Computed properties of CSiO4 (C2221)

This crystal was modelled from GeSiO4 (C2221; itself made from SiO2 by substitution) by replacing Ge by C.

How was it computed?
PBE: plane-wave DFT (our DFT code), gave the structure
B3LYP: hybrid DFT (VASP), at the PBE geometry
MACE-MPA-0: machine-learned potential, relaxed for itself

Computing times, on virtual CPUs of a shared Intel Xeon (Granite Rapids) server
Method | k-points | One run
PBE (our DFT code) | 6×6×4 | 50 s on 1 CPU
r2SCAN (our DFT code) | 6×6×4 | 28 s on 1 CPU
B3LYP (VASP) | 3×3×2 | not given
MACE-MPA-0 | n/a | under 1 s on 1 CPU
One run is the wall time to compute the 12-atom cell from scratch, at fixed geometry with those k-points, plus any analysis of its bands, orbitals and charges, which differs between methods.

The formation energy's elemental references include diamond-cubic C.

Where are the atoms?
data_CSiO4
_symmetry_space_group_name_H-M 'C2221'
_symmetry_Int_Tables_number 20
_cell_length_a 6.337
_cell_length_b 6.341
_cell_length_c 6.306
_cell_angle_alpha 90
_cell_angle_beta 90
_cell_angle_gamma 90
loop_
_atom_site_label
_atom_site_fract_x
_atom_site_fract_y
_atom_site_fract_z
O1 0.1748 0.0594 0.7853
O2 0.4671 0.1917 0.0692
Si1 0.3066 0 0
C1 0 0.1882 0.75

Si has 4 O at 1.63 to 1.64 Å; C has 4 O at 1.39 Å.

What is known of its stability?
At 0 K, PBE finds no imaginary vibration at the zone centre.

What does the calculation predict?
Property | Method and value
Band gap (eV) | PBE gives 6.38, B3LYP gives 8.67
Formation energy (eV/atom) | PBE gives −1.792, MACE-MPA-0 gives −1.964
Volume per atom (Å³) | PBE gives 10.56, MACE-MPA-0 gives 10.63
Bulk modulus (GPa) | PBE gives 55, MACE-MPA-0 gives 54
Harmonic-mean electron mass (m_e) | PBE gives 0.569
Harmonic-mean hole mass (m_e) | PBE gives 2.00

In PBE the gap is direct; the valence edge is mainly O p; the conduction edge is mainly Si s and O s. Local-orbital LDA in the program CP2K disagrees on the harmonic-mean electron mass, giving 1.077 m_e.